Ti2WMoS2Se6 (Pmm2)

This crystal was modelled from W3MoS2Se6 (Pmm2; itself made from WSe2 by substitution) by replacing 66.7% of the W by Ti in an ordered pattern.

The geometry is from r2SCAN+D3(BJ) (our DFT code, 500 eV cutoff) under symmetry constraints. Single-point runs followed with revTPSS (VASP). Values from rVV10 (our DFT code) follow a separate relaxation.

Computing times, on virtual CPUs of a shared AMD EPYC server
Method | k-points | One run
r2SCAN+D3(BJ) (our DFT code) | 10×3×6 | 2.6 min on 1 CPU
rVV10 (our DFT code) | 10×3×6 | 2.1 min on 1 CPU
revTPSS (VASP) | 10×3×6 | not given
One run is the wall time to compute the 12-atom cell from scratch, at fixed geometry with those k-points, plus any analysis of its bands, orbitals and charges, which differs between methods.

The formation energy's elemental references include the S8 molecule. The density of states is a broadened average over interpolated bands, and can be 20% or more from the value at the Fermi level itself.

Property | r2SCAN+D3(BJ) | rVV10 | revTPSS
Formation energy (eV/atom) | −0.931 | −0.777 | n/a
Volume per atom (Å³) | 20.52 | 21.27 | n/a
Bulk modulus (GPa) | n/a | 47 | n/a
Density of states within 0.4 eV of E_F (states/eV per atom) | 0.48 | 0.58 | 0.55

It has no band gap in r2SCAN+D3(BJ), and the states at the Fermi level are mainly Se p, Ti d, W d and Mo d. The tight-binding model GFN1-xTB has no result, as it relaxes the crystal to another structure.

At 0 K, r2SCAN+D3(BJ) finds no imaginary vibration at the zone centre. Its r2SCAN+D3(BJ) energy of mixing from W3MoS2Se6 and Ti3MoS2Se6 in the Pmm2 structure is +42 meV/atom.

data_Ti2WMoS2Se6
_symmetry_space_group_name_H-M 'Pmm2'
_symmetry_Int_Tables_number 25
_cell_length_a 3.323
_cell_length_b 12.665
_cell_length_c 5.853
_cell_angle_alpha 90
_cell_angle_beta 90
_cell_angle_gamma 90
loop_
_atom_site_label
_atom_site_fract_x
_atom_site_fract_y
_atom_site_fract_z
S1 0 0.3789 0.6672
Se1 0.5 0.1271 0.8312
Se2 0.5 0.3738 0.1694
Se3 0 0.1326 0.3331
Mo1 0 0.5 0.3489
Ti1 0.5 0.5 0.8109
W1 0 0 0.6555
Ti2 0.5 0 0.183